Relaxed structures: CdZnIn4O8

In CdZnIn4O8, one O atom in 16 (next to 3 In and 1 Zn) was replaced by N or Cl. All runs used one cell of 28 atoms, in which the atoms and the lattice relaxed.

CdZnIn4O8 (I-4m2), relaxed in PBE (VASP):
{"group": "I-4m2", "cell": {"a": 6.506, "c": 9.198}, "sites": [["Cd", "2d", 0, 0.5, 0.75], ["In", "8i", 0, 0.2505, 0.1252], ["O", "8i", 0, 0.2241, 0.8879], ["O", "8i", 0, 0.2634, 0.3683], ["Zn", "2b", 0, 0, 0.5]]}

N substituting for O (next to 3 In and 1 Zn) in CdZnIn4O8 (I-4m2), 1 in 16, spin-polarized, relaxed in r2SCAN (VASP):
28
Lattice="-4.5644 0 4.5644 -4.5443 0.0337 -4.5443 0.0337 -9.1014 0.0337" pbc="T T T"
Zn -4.524 -4.52 -4.524
O -3.503 -8.078 -3.503
In -5.659 -7.929 -3.369
In -3.434 -1.143 -3.434
O -5.708 -5.735 -3.293
O -3.321 -3.339 -3.321
Cd -2.258 -6.795 -2.258
Cd -6.798 -2.243 -2.233
O -5.724 -7.895 -1.159
O -3.382 -1.15 -1.214
In -1.186 -1.067 -1.186
In -7.933 -7.929 -1.095
O -7.857 -5.735 -1.144
In -5.658 -5.669 -1.094
In -3.384 -3.377 -1.091
N -1.15 -3.413 -1.15
O -0.992 -8.046 -0.992
O -3.502 -5.554 -0.977
O -5.539 -3.497 -0.975
Zn -4.528 -9.069 0.037
O -1.049 -1.033 0.977
O -5.541 -5.554 1.062
O -3.507 -3.524 1.058
O -3.329 -7.899 1.236
In -3.377 -5.676 1.187
In -5.656 -3.377 1.18
O -5.779 -1.15 1.183
O -3.587 -1.033 3.515

N substituting for O (next to 3 In and 1 Zn) in CdZnIn4O8 (I-4m2), 1 in 16, spin-polarized, relaxed in PBE (VASP):
28
Lattice="-4.6003 0 4.6003 -4.6044 0.0198 -4.6044 0.0198 -9.2203 0.0198" pbc="T T T"
O -3.559 -8.172 -3.559
In -3.455 -1.14 -3.455
O -5.799 -5.818 -3.365
O -3.386 -3.385 -3.386
Cd -2.287 -6.904 -2.287
Cd -6.882 -2.284 -2.282
O -5.801 -7.997 -1.2
O -7.966 -5.818 -1.199
N -1.183 -3.411 -1.183
O -3.412 -1.185 -1.222
In -1.166 -1.141 -1.166
In -5.739 -5.76 -1.139
In -3.434 -3.441 -1.14
O -1.02 -8.192 -1.02
O -3.56 -5.639 -1.013
O -5.608 -3.56 -1.008
Zn -4.59 -9.205 0.011
Zn -0.021 -4.589 -0.021
O -5.614 -5.639 1.041
O -3.551 -3.571 1.049
O -1.036 -1.032 1.028
In -1.137 -8.066 1.17
O -3.374 -8.001 1.227
In -3.428 -5.763 1.172
In -5.741 -3.441 1.167
O -5.822 -1.185 1.188
In -3.43 -8.066 3.463
O -3.572 -1.032 3.564

Cl substituting for O (next to 3 In and 1 Zn) in CdZnIn4O8 (I-4m2), 1 in 16, relaxed in r2SCAN (VASP):
28
Lattice="-4.6121 0 4.6121 -4.6056 0.0165 -4.6056 0.0164 -9.2298 0.0164" pbc="T T T"
Zn -4.222 -5.029 -4.222
O -3.564 -8.183 -3.564
In -3.511 -1.138 -3.511
In -5.752 -8.065 -3.414
O -5.774 -5.878 -3.297
O -3.328 -3.422 -3.328
Cd -2.302 -6.858 -2.302
O -3.413 -1.212 -1.26
O -5.797 -8.044 -1.185
O -7.909 -5.878 -1.162
In -3.63 -3.398 -1.19
In -1.239 -0.915 -1.239
In -8.026 -8.065 -1.14
In -5.719 -5.831 -1.107
O -5.751 -3.587 -1.139
O -1.005 -8.058 -1.005
O -3.571 -5.581 -1.012
Cl -0.983 -3.582 -0.983
Zn -4.593 -9.171 0.019
O -5.624 -5.581 1.041
O -3.64 -3.546 0.972
In -5.802 -3.398 0.982
O -1.073 -1.006 0.95
O -3.383 -7.974 1.229
In -3.431 -5.727 1.181
O -5.872 -1.212 1.199
Cd -2.387 -2.238 2.225
O -3.662 -1.006 3.539

Cl substituting for O (next to 3 In and 1 Zn) in CdZnIn4O8 (I-4m2), 1 in 16, relaxed in PBE (VASP):
28
Lattice="-4.6666 0 4.6666 -4.6616 0.0183 -4.6616 0.0183 -9.3412 0.0183" pbc="T T T"
Zn -4.287 -5.076 -4.287
O -3.606 -8.279 -3.606
In -5.819 -8.16 -3.454
In -3.55 -1.147 -3.55
O -3.365 -3.463 -3.365
O -5.843 -5.95 -3.335
Cd -2.329 -6.939 -2.329
O -3.448 -1.23 -1.276
In -8.121 -8.16 -1.152
O -5.865 -8.137 -1.199
O -8.002 -5.95 -1.176
O -5.819 -3.623 -1.152
In -3.674 -3.44 -1.205
In -1.25 -0.926 -1.25
In -5.788 -5.9 -1.121
O -1.02 -8.158 -1.02
O -3.614 -5.651 -1.025
Cl -0.998 -3.621 -0.998
Zn -4.646 -9.282 0.021
O -3.682 -3.59 0.985
In -5.872 -3.44 0.992
O -1.084 -1.018 0.967
O -5.692 -5.651 1.052
O -3.419 -8.068 1.248
In -3.475 -5.799 1.192
O -5.943 -1.23 1.219
Cd -2.417 -2.266 2.25
O -3.7 -1.018 3.583
